Orthorhombic HfTa2NbC4 from first principles

HfTa2NbC4 was derived from ZrTa2NbC4 (Pmm2; itself made from TaC by substitution) by replacing Zr by Hf.

VASP relaxed the cell in r2SCAN, with PBE PAW potentials (C, Nb_sv, Hf_pv, Ta_pv), a 520 eV cutoff, Gaussian smearing of 0.1 eV. A copy was also relaxed with PBEsol (VASP) and the machine-learned potential PET-OMAD-S.

Computing times, on virtual CPUs of a shared Intel Xeon server
Method | k-points | One run
r2SCAN (VASP) | 13×9×6 | not given
r2SCAN (GPAW) | 13×9×6 | 4.8 min on 8 CPUs
PBEsol (VASP) | 13×9×6 | not given
MS2 (VASP) | 13×9×6 | not given
PET-OMAD-S | n/a | under 1 s on 1 CPU
One run is the wall time to compute the 8-atom cell from scratch, at fixed geometry with those k-points, plus any analysis of its bands, orbitals and charges, which differs between methods.

The formation energy's elemental references include diamond-cubic C. The density of states is a broadened average over interpolated bands, and can be 20% or more from the value at the Fermi level itself.

The crystal is orthorhombic (Pmm2). Its primitive cell in extended XYZ format, in Å:
8
Lattice="3.1888 0 0 0 4.5001 0 0 0 6.3857" pbc="T T T"
C 0 2.25 3.225
C 1.594 0 1.567
C 0 2.25 6.36
C 1.594 0 4.821
Hf 0 0 3.183
Nb 1.594 2.25 1.57
Ta 0 0 0.014
Ta 1.594 2.25 4.804

Property | Method and value
Formation energy (eV/atom) | r2SCAN gives −0.852, PBEsol gives −0.773, PET-OMAD-S gives −0.785
Volume per atom (Å³) | r2SCAN gives 11.45, PBEsol gives 11.24, PET-OMAD-S gives 11.24
Bulk modulus (GPa) | PET-OMAD-S gives 280
Density of states at E_F (states/eV per atom) | r2SCAN gives 0.31, PBEsol gives 0.32

It has no band gap in r2SCAN, and the states at the Fermi level are mainly Ta d and Nb d.

At 0 K, PET-OMAD-S finds no imaginary vibration in a supercell of 32 atoms.